Relaxed structures: Bi2Te3

Biaxial strain was applied to a sheet of Bi2Te3 in its plane. Positive strain is tensile. Only the atoms relaxed in the strained cells.

A sheet of Bi2Te3, -0.5% biaxial strain in its plane, relaxed in PBEsol (VASP):
5
Lattice="4.3251 0 0 -2.1626 3.7457 0 0 0 20.5139" pbc="T T F"
Te 2.163 1.249 6.484
Bi 0 2.497 8.215
Te 0 0 10.257
Bi 2.163 1.249 12.298
Te 0 2.497 14.03

A sheet of Bi2Te3, +0.5% biaxial strain in its plane, relaxed in PBEsol (VASP):
5
Lattice="4.3686 0 0 -2.1843 3.7833 0 0 0 20.5139" pbc="T T F"
Te 2.184 1.261 6.524
Bi 0 2.522 8.235
Te 0 0 10.257
Bi 2.184 1.261 12.279
Te 0 2.522 13.989
